Relaxed structures: MoWTl2O8

The W and Mo atoms of MoWTl2O8 were arranged in different patterns on the sites that they share. All patterns used one cell of 24 atoms with 4 of these sites, and the atoms and the lattice relaxed.

MoWTl2O8 (Cmmm), relaxed in r2SCAN (VASP):
{"group": "Cmmm", "cell": {"a": 7.084, "b": 7.198, "c": 6.212}, "sites": [["Mo", "2a", 0, 0, 0], ["O", "4g", 0.237, 0.5, 0], ["O", "4h", 0.2333, 0.5, 0.5], ["O", "8n", 0, 0.1797, 0.2588], ["Tl", "4l", 0, 0.5, 0.2501], ["W", "2d", 0, 0, 0.5]]}

MoWTl2O8 (Cmmm), relaxed in PBEsol (VASP):
{"group": "Cmmm", "cell": {"a": 7.148, "b": 7.247, "c": 6.13}, "sites": [["Mo", "2a", 0, 0, 0], ["O", "4g", 0.24, 0.5, 0], ["O", "4h", 0.2358, 0.5, 0.5], ["O", "8n", 0, 0.1786, 0.2556], ["Tl", "4l", 0, 0.5, 0.2497], ["W", "2d", 0, 0, 0.5]]}

MoWTl2O8 (Pmmm), relaxed in r2SCAN (VASP):
{"group": "Pmmm", "cell": {"a": 3.076, "b": 7.155, "c": 7.236}, "sites": [["Mo", "1f", 0.5, 0.5, 0], ["O", "2o", 0.5, 0.2385, 0], ["O", "2p", 0.5, 0.2614, 0.5], ["O", "2q", 0, 0, 0.3225], ["O", "2r", 0, 0.5, 0.1822], ["Tl", "1a", 0, 0, 0], ["Tl", "1g", 0, 0.5, 0.5], ["W", "1d", 0.5, 0, 0.5]]}

MoWTl2O8 (Pmmm), relaxed in PBEsol (VASP):
{"group": "Pmmm", "cell": {"a": 3.055, "b": 7.175, "c": 7.266}, "sites": [["Mo", "1f", 0.5, 0.5, 0], ["O", "2o", 0.5, 0.2395, 0], ["O", "2p", 0.5, 0.2611, 0.5], ["O", "2q", 0, 0, 0.3231], ["O", "2r", 0, 0.5, 0.18], ["Tl", "1a", 0, 0, 0], ["Tl", "1g", 0, 0.5, 0.5], ["W", "1d", 0.5, 0, 0.5]]}
